Relaxed structures: TiNbSi4

One point defect at a time was put into TiNbSi4: Si vacancy (site 2 of 4); Ti vacancy; Nb-on-Ti antisite. The perfect cell has 30 atoms. Its lattice was held, and the atoms relaxed.

TiNbSi4 (Amm2), relaxed in r2SCAN:
{"group": "Amm2", "cell": {"a": 3.584, "b": 3.534, "c": 13.754}, "sites": [["Nb", "2a", 0, 0, 0.1069], ["Si", "2a", 0, 0, 0.4372], ["Si", "2a", 0, 0, 0.7542], ["Si", "2b", 0.5, 0, 0.2533], ["Si", "2b", 0.5, 0, 0.5529], ["Ti", "2b", 0.5, 0, 0.8955]]}

A neutral Si vacancy (site 2 of 4) in TiNbSi4 (Amm2), 30-atom cell, relaxed in r2SCAN:
29
Lattice="-3.5838 -1.7669 -6.8772 3.5838 1.7669 -6.8772 3.5838 -7.0675 0" pbc="T T T"
Ti 1.845 -3.564 -12.34
Si 1.792 -5.301 -10.363
Si -0.003 -3.506 -10.414
Si 3.583 -3.534 -10.371
Si 1.773 -1.76 -10.397
Si 0.003 -0.028 -10.414
Nb 3.588 -1.791 -8.363
Nb -0.017 -5.282 -8.339
Nb 3.601 -5.319 -8.339
Nb 0 -1.767 -8.313
Si 1.789 -7.062 -7.629
Si 1.794 -3.539 -7.629
Si 5.376 -3.534 -7.614
Si -1.962 -3.527 -7.396
Si 1.962 -0.007 -7.396
Si -0.019 -3.535 -6.055
Si 0.019 0.002 -6.055
Si 0.004 -7.126 -6.018
Si 3.58 -3.475 -6.018
Ti 1.792 -5.301 -5.474
Ti 5.322 -5.27 -5.463
Ti 1.747 -1.798 -5.474
Ti -1.747 -1.736 -5.474
Si 1.794 -7.078 -3.495
Si 3.585 -5.301 -3.494
Si 1.79 -3.523 -3.495
Si 0 -1.767 -3.493
Si 1.811 -0.007 -3.52
Nb 3.58 -7.043 -1.486

A neutral Si vacancy (site 2 of 4) in TiNbSi4 (Amm2), 30-atom cell, relaxed in PBEsol:
29
Lattice="-3.5753 -1.7619 -6.7963 3.5753 1.7619 -6.7963 3.5753 -7.0477 0" pbc="T T T"
Ti 1.833 -3.552 -12.205
Si -0.003 -3.495 -10.29
Si 3.575 -3.525 -10.253
Si 1.769 -1.755 -10.275
Si 0.003 -0.029 -10.29
Si 1.788 -5.286 -10.241
Nb 3.58 -1.786 -8.26
Nb -0.02 -5.264 -8.232
Nb 3.595 -5.307 -8.232
Nb 0 -1.762 -8.204
Si 1.784 -7.042 -7.556
Si 1.791 -3.529 -7.556
Si 5.363 -3.524 -7.542
Si -1.953 -3.516 -7.328
Si 1.953 -0.008 -7.328
Si -0.018 -3.524 -5.952
Si 0.018 0.001 -5.952
Si 0.004 -7.1 -5.922
Si 3.572 -3.471 -5.922
Ti 1.788 -5.286 -5.42
Ti 5.318 -5.257 -5.409
Ti 1.751 -1.79 -5.42
Ti -1.751 -1.734 -5.42
Si 1.788 -7.059 -3.455
Si 3.575 -5.285 -3.456
Si 1.787 -3.512 -3.455
Si 0 -1.762 -3.455
Si 1.807 -0.007 -3.479
Nb 3.571 -7.023 -1.464

A neutral Ti vacancy in TiNbSi4 (Amm2), 30-atom cell, relaxed in r2SCAN:
29
Lattice="-3.5838 -1.7669 -6.8772 3.5838 1.7669 -6.8772 3.5838 -7.0675 0" pbc="T T T"
Ti 1.787 -3.527 -12.348
Si 0.046 0.003 -10.473
Si 1.789 -5.305 -10.355
Si 0.009 -3.546 -10.363
Si 3.584 -3.534 -10.373
Si 1.782 -1.742 -10.422
Nb 0 -5.301 -8.353
Nb 3.596 -5.298 -8.351
Nb 3.571 -1.77 -8.351
Nb 0.02 -1.766 -8.338
Si 1.798 -7.096 -7.565
Si 1.768 -3.551 -7.605
Si -1.798 -3.505 -7.565
Si 5.4 -3.517 -7.605
Si 1.792 0 -7.524
Si 3.584 -3.534 -6.07
Si 0.064 -7.183 -5.959
Si -0.064 -3.418 -5.959
Si -0.075 -0.126 -5.935
Si 3.659 0.126 -5.935
Ti 1.797 -5.308 -5.471
Ti 5.344 -5.303 -5.456
Ti 1.824 -1.764 -5.456
Si -0.046 -1.77 -3.596
Si 1.802 -7.093 -3.545
Si 3.575 -5.288 -3.485
Si 1.795 -3.529 -3.478
Si 1.792 0 -3.468
Nb 3.563 -7.068 -1.461

A neutral Nb-on-Ti antisite in TiNbSi4 (Amm2), 30-atom cell, relaxed in r2SCAN:
30
Lattice="-3.5838 -1.7669 -6.8772 3.5838 1.7669 -6.8772 3.5838 -7.0675 0" pbc="T T T"
Ti 1.795 -3.523 -12.309
Si 1.794 -5.3 -10.369
Si -0.007 -3.534 -10.382
Si 3.584 -3.534 -10.368
Si 3.57 -7.066 -10.347
Si 1.791 -1.79 -10.326
Nb 0 -5.301 -8.356
Nb -0.004 -1.768 -8.353
Nb 3.581 -5.299 -8.345
Nb 3.586 -1.769 -8.345
Si 1.79 -7.058 -7.628
Si -1.79 -3.543 -7.628
Si 1.796 -3.533 -7.602
Si 5.372 -3.534 -7.602
Si 1.792 0 -7.623
Si -0.008 -7.045 -6.031
Si 3.594 -7.047 -6.035
Si 0.008 -3.556 -6.031
Si 3.584 -3.534 -6
Si 3.573 -0.02 -6.035
Ti 1.789 -5.311 -5.431
Ti 5.39 -5.301 -5.442
Nb -1.792 -1.767 -5.404
Ti 1.778 -1.767 -5.442
Si 3.591 -5.3 -3.504
Si 1.79 -3.535 -3.491
Si 0.014 -1.769 -3.47
Si 1.792 0 -3.492
Si 1.793 -7.044 -3.449
Nb 0.004 0.001 -1.475
